HfGe2Si3N8 (C2)

This crystal was derived from Ge3Si3N8 (C2; itself made from Si3N4 by substitution) by replacing 33.3% of the Ge by Sn in an ordered pattern, then replacing Sn by Hf.

We optimised the atoms and lattice with plane-wave PBEsol in VASP, keeping the symmetry. We then ran the hybrid HSE06@PBE (GPAW) and rSCAN (GPAW) on the result. For comparison we relaxed it with the machine-learned potential SevenNet-0.

Computing times, on virtual CPUs of a shared Intel Xeon server
Method | k-points | One run
PBEsol (VASP) | 5×5×5 | not given
rSCAN (GPAW) | 5×5×5 | 11 min on 8 CPUs
HSE06@PBE (GPAW) | 3×3×3 | 3.3 min on 4 CPUs
SevenNet-0 | n/a | under 1 s on 1 CPU
One run is the wall time to compute the 14-atom cell from scratch, at fixed geometry with those k-points, plus any analysis of its bands, orbitals and charges, which differs between methods.

Property | Method and value
Band gap (eV) | PBEsol gives 1.95, HSE06@PBE gives 3.33, rSCAN gives 2.44
Formation energy (eV/atom) | PBEsol gives −0.833, SevenNet-0 gives −0.733
Volume per atom (Å³) | PBEsol gives 10.88, SevenNet-0 gives 11.16
Mean static permittivity | PBEsol gives 13.0
Bulk modulus (GPa) | PBEsol gives 185, SevenNet-0 gives 160
Harmonic-mean electron mass (m_e) | PBEsol gives 0.444
Mean electronic permittivity | PBEsol gives 5.83

In PBEsol the gap is nearly direct; the valence edge is mainly N p.

At 0 K, PBEsol finds no imaginary vibration at the zone centre.

data_HfGe2Si3N8
_symmetry_space_group_name_H-M 'C2'
_symmetry_Int_Tables_number 5
_cell_length_a 9.551
_cell_length_b 6.624
_cell_length_c 6.515
_cell_angle_alpha 90
_cell_angle_beta 132.36
_cell_angle_gamma 90
loop_
_atom_site_label
_atom_site_fract_x
_atom_site_fract_y
_atom_site_fract_z
N1 0.2652 0.0405 0.2405
N2 0.0436 0.7211 0.2586
N3 0.0393 0.2499 0.3011
N4 0.2886 0.4697 0.2637
Si1 0.2671 0.2512 0.3937
Si2 0 0.1141 0.5
Hf1 0 0.9293 0
Ge1 0.106 0.496 0.8667

Hf has 4 N at 1.99 to 2.02 Å; Si has 4 N at 1.71 to 1.82 Å; Ge has 4 N at 1.80 to 1.93 Å.